Relaxed structures: FeTeCl7

In FeTeCl7, every Te atom was replaced by S or W. Each began in the structure of FeTeCl7, and the atoms and the lattice relaxed within its symmetry.

FeSCl7 (P1), spin-polarized, relaxed in rev-vdW-DF2 (VASP):
18
Lattice="6.1834 -0.0361 -0.0112 0.9836 7.9799 0.0552 2.0559 0.4317 9.3209" pbc="T T T"
Cl 4.139 4.839 0.088
Fe 7.164 7.89 0.116
Cl 5.218 1.691 0.92
Cl 7.195 6.282 1.637
Cl 1.946 2.951 2.249
Cl 4.201 7.465 3.051
Cl 5.026 4.022 3.757
Fe 2.896 3.588 4.125
S 5.819 6.833 4.124
Cl 5.939 0.565 4.227
Cl 1.973 5.361 5.057
Cl 2.65 1.965 5.559
Cl 5.045 6.766 6.005
Cl 6.136 3.131 7.131
Cl 8.201 7.55 7.687
Cl 3.45 4.356 8.203
Cl 4.157 0.811 8.888
S 5.203 3.554 8.898

FeWCl7 (P1), spin-polarized, relaxed in rev-vdW-DF2 (VASP):
18
Lattice="6.1082 -0.039 0.0108 0.9672 7.8161 0.1067 2.0631 0.4784 9.1442" pbc="T T T"
Fe 5.975 -0.008 0.096
Cl 3.923 4.882 0.289
Cl 4.932 1.827 0.929
Cl 7.046 6.143 1.783
Cl 2.003 2.827 2.1
Cl 4.124 7.26 2.964
Cl 5.189 4.143 3.586
Fe 3.018 3.555 4.029
W 5.981 6.443 3.971
Cl 6.064 0.614 4.124
Cl 1.866 5.348 4.832
Cl 2.949 1.958 5.449
Cl 5.099 6.398 6.054
Cl 6.002 3.044 6.974
Cl 8.098 7.522 7.574
Cl 3.129 4.24 8.173
Cl 4.136 1.085 8.859
W 5.046 3.337 8.99
